Relaxed structures: Ga3Al2As5

In Ga3Al2As5, every As atom was replaced by N, P or Sb. Each began in the structure of Ga3Al2As5, and the atoms and the lattice relaxed within its symmetry.

Ga3Al2As5 (Imm2), relaxed in r2SCAN:
{"group": "Imm2", "cell": {"a": 4.014, "b": 20.051, "c": 5.668}, "sites": [["Al", "4d", 0, 0.2, 0.0009], ["As", "2b", 0, 0.5, 0.749], ["As", "4d", 0, 0.1001, 0.7499], ["As", "4d", 0, 0.3, 0.7502], ["Ga", "2a", 0, 0, 0.9991], ["Ga", "4d", 0, 0.4004, 0.9999]]}

Ga3Al2As5 (Imm2), relaxed in PBEsol:
{"group": "Imm2", "cell": {"a": 4.011, "b": 20.031, "c": 5.66}, "sites": [["Al", "4d", 0, 0.2, 0.9992], ["As", "2b", 0, 0.5, 0.2512], ["As", "4d", 0, 0.0999, 0.2504], ["As", "4d", 0, 0.3002, 0.2495], ["Ga", "2a", 0, 0, 0.0008], ["Ga", "4d", 0, 0.4005, 0]]}

Ga3Al2N5 (Imm2), relaxed in r2SCAN:
{"group": "Imm2", "cell": {"a": 3.144, "b": 15.724, "c": 4.445}, "sites": [["Al", "4d", 0, 0.2013, 0.0001], ["Ga", "2a", 0, 0, 0.9996], ["Ga", "4d", 0, 0.398, 0.9999], ["N", "2b", 0, 0.5, 0.7545], ["N", "4d", 0, 0.1029, 0.7571], ["N", "4d", 0, 0.297, 0.7408]]}

Ga3Al2N5 (Imm2), relaxed in PBEsol:
{"group": "Imm2", "cell": {"a": 3.147, "b": 15.732, "c": 4.449}, "sites": [["Al", "4d", 0, 0.2988, 0.9998], ["Ga", "2b", 0, 0.5, 0.0003], ["Ga", "4d", 0, 0.1019, 0], ["N", "2a", 0, 0, 0.2457], ["N", "4d", 0, 0.2028, 0.2588], ["N", "4d", 0, 0.3973, 0.2433]]}

Ga3Al2P5 (Imm2), relaxed in r2SCAN:
{"group": "Imm2", "cell": {"a": 3.865, "b": 19.314, "c": 5.461}, "sites": [["Al", "4d", 0, 0.1999, 0.9995], ["Ga", "2a", 0, 0, 0.0005], ["Ga", "4d", 0, 0.4005, 0], ["P", "2b", 0, 0.5, 0.251], ["P", "4d", 0, 0.0998, 0.2503], ["P", "4d", 0, 0.3002, 0.2495]]}

Ga3Al2Sb5 (Imm2), relaxed in r2SCAN:
{"group": "Imm2", "cell": {"a": 4.354, "b": 21.749, "c": 6.145}, "sites": [["Al", "4d", 0, 0.3003, 0.9991], ["Ga", "2b", 0, 0.5, 0.0009], ["Ga", "4d", 0, 0.0991, 0.0001], ["Sb", "2a", 0, 0, 0.252], ["Sb", "4d", 0, 0.1994, 0.2481], ["Sb", "4d", 0, 0.4005, 0.2513]]}

Ga3Al2Sb5 (Imm2), relaxed in PBEsol:
{"group": "Imm2", "cell": {"a": 4.341, "b": 21.674, "c": 6.12}, "sites": [["Al", "4d", 0, 0.1997, 0.9992], ["Ga", "2a", 0, 0, 0.0007], ["Ga", "4d", 0, 0.4009, 0.9999], ["Sb", "2b", 0, 0.5, 0.2522], ["Sb", "4d", 0, 0.0995, 0.2515], ["Sb", "4d", 0, 0.3007, 0.2479]]}

Ga3Al2P5 (Imm2), held on the lattice of Ga3Al2As5, relaxed in r2SCAN:
{"group": "Imm2", "cell": {"a": 4.014, "b": 20.052, "c": 5.668}, "sites": [["Al", "4d", 0, 0.3001, 0.0006], ["Ga", "2b", 0, 0.5, 0.9994], ["Ga", "4d", 0, 0.0997, 0.9999], ["P", "2a", 0, 0, 0.7495], ["P", "4d", 0, 0.2, 0.7498], ["P", "4d", 0, 0.4, 0.7502]]}

Ga3Al2P5 (Imm2), held on the lattice of Ga3Al2As5, relaxed in PBEsol:
{"group": "Imm2", "cell": {"a": 4.011, "b": 20.031, "c": 5.66}, "sites": [["Al", "4d", 0, 0.1999, 0.9994], ["Ga", "2a", 0, 0, 0.0005], ["Ga", "4d", 0, 0.4004, 0], ["P", "2b", 0, 0.5, 0.2507], ["P", "4d", 0, 0.0999, 0.2502], ["P", "4d", 0, 0.3001, 0.2498]]}
